Relaxed structures: Au4In3Sn3Sb2

In Au4In3Sn3Sb2, every Au atom was replaced by Ni or Cu. Each began in the structure of Au4In3Sn3Sb2, and the atoms and the lattice relaxed within its symmetry.

Ni4In3Sn3Sb2 (R3m), relaxed in PBEsol (VASP):
{"group": "R3m", "cell": {"a": 4.361, "c": 43.005}, "sites": [["In", "3a", 0, 0, 0.1894], ["In", "3a", 0, 0, 0.4367], ["In", "3a", 0, 0, 0.5611], ["Ni", "3a", 0, 0, 0.252], ["Ni", "3a", 0, 0, 0.4984], ["Ni", "3a", 0, 0, 0.7502], ["Ni", "3a", 0, 0, 0.9999], ["Sb", "3a", 0, 0, 0.3122], ["Sb", "3a", 0, 0, 0.8125], ["Sn", "3a", 0, 0, 0.0637], ["Sn", "3a", 0, 0, 0.689], ["Sn", "3a", 0, 0, 0.9349]]}

Ni4In3Sn3Sb2 (R3m), relaxed in HSE06 (our DFT code):
{"group": "R3m", "cell": {"a": 4.375, "c": 43.069}, "sites": [["In", "3a", 0, 0, 0.1892], ["In", "3a", 0, 0, 0.4366], ["In", "3a", 0, 0, 0.5614], ["Ni", "3a", 0, 0, 0.2522], ["Ni", "3a", 0, 0, 0.4983], ["Ni", "3a", 0, 0, 0.7502], ["Ni", "3a", 0, 0, 0.9999], ["Sb", "3a", 0, 0, 0.3122], ["Sb", "3a", 0, 0, 0.8124], ["Sn", "3a", 0, 0, 0.0637], ["Sn", "3a", 0, 0, 0.689], ["Sn", "3a", 0, 0, 0.9349]]}

Cu4In3Sn3Sb2 (R3m), relaxed in PBEsol (VASP):
{"group": "R3m", "cell": {"a": 4.52, "c": 43.819}, "sites": [["Cu", "3a", 0, 0, 0.2508], ["Cu", "3a", 0, 0, 0.4993], ["Cu", "3a", 0, 0, 0.7505], ["Cu", "3a", 0, 0, 0.9997], ["In", "3a", 0, 0, 0.1892], ["In", "3a", 0, 0, 0.4365], ["In", "3a", 0, 0, 0.5614], ["Sb", "3a", 0, 0, 0.3126], ["Sb", "3a", 0, 0, 0.8128], ["Sn", "3a", 0, 0, 0.0637], ["Sn", "3a", 0, 0, 0.6886], ["Sn", "3a", 0, 0, 0.9349]]}

Cu4In3Sn3Sb2 (R3m), relaxed in HSE06 (our DFT code):
{"group": "R3m", "cell": {"a": 4.568, "c": 44.284}, "sites": [["Cu", "3a", 0, 0, 0.0003], ["Cu", "3a", 0, 0, 0.2496], ["Cu", "3a", 0, 0, 0.5008], ["Cu", "3a", 0, 0, 0.7488], ["In", "3a", 0, 0, 0.4383], ["In", "3a", 0, 0, 0.5639], ["In", "3a", 0, 0, 0.8108], ["Sb", "3a", 0, 0, 0.1872], ["Sb", "3a", 0, 0, 0.6873], ["Sn", "3a", 0, 0, 0.0649], ["Sn", "3a", 0, 0, 0.3113], ["Sn", "3a", 0, 0, 0.9367]]}

Cu4In3Sn3Sb2 (R3m), held on the lattice of Au4In3Sn3Sb2, relaxed in r2SCAN (our DFT code):
{"group": "R3m", "cell": {"a": 4.653, "c": 48.16}, "sites": [["Cu", "3a", 0, 0, 0.0006], ["Cu", "3a", 0, 0, 0.2484], ["Cu", "3a", 0, 0, 0.501], ["Cu", "3a", 0, 0, 0.7496], ["In", "3a", 0, 0, 0.4394], ["In", "3a", 0, 0, 0.5624], ["In", "3a", 0, 0, 0.8105], ["Sb", "3a", 0, 0, 0.1875], ["Sb", "3a", 0, 0, 0.6878], ["Sn", "3a", 0, 0, 0.0668], ["Sn", "3a", 0, 0, 0.311], ["Sn", "3a", 0, 0, 0.935]]}

Cu4In3Sn3Sb2 (R3m), held on the lattice of Au4In3Sn3Sb2, relaxed in PBEsol (VASP):
{"group": "R3m", "cell": {"a": 4.645, "c": 47.227}, "sites": [["Cu", "3a", 0, 0, 0.0008], ["Cu", "3a", 0, 0, 0.2489], ["Cu", "3a", 0, 0, 0.501], ["Cu", "3a", 0, 0, 0.7492], ["In", "3a", 0, 0, 0.4391], ["In", "3a", 0, 0, 0.5624], ["In", "3a", 0, 0, 0.8106], ["Sb", "3a", 0, 0, 0.1875], ["Sb", "3a", 0, 0, 0.688], ["Sn", "3a", 0, 0, 0.0654], ["Sn", "3a", 0, 0, 0.3111], ["Sn", "3a", 0, 0, 0.9359]]}

Cu4In3Sn3Sb2 (R3m), held on the lattice of Au4In3Sn3Sb2, relaxed in HSE06 (our DFT code):
{"group": "R3m", "cell": {"a": 4.684, "c": 47.507}, "sites": [["Cu", "3a", 0, 0, 0.0007], ["Cu", "3a", 0, 0, 0.2494], ["Cu", "3a", 0, 0, 0.5016], ["Cu", "3a", 0, 0, 0.7481], ["In", "3a", 0, 0, 0.4386], ["In", "3a", 0, 0, 0.563], ["In", "3a", 0, 0, 0.8106], ["Sb", "3a", 0, 0, 0.1877], ["Sb", "3a", 0, 0, 0.6879], ["Sn", "3a", 0, 0, 0.0648], ["Sn", "3a", 0, 0, 0.3107], ["Sn", "3a", 0, 0, 0.9368]]}
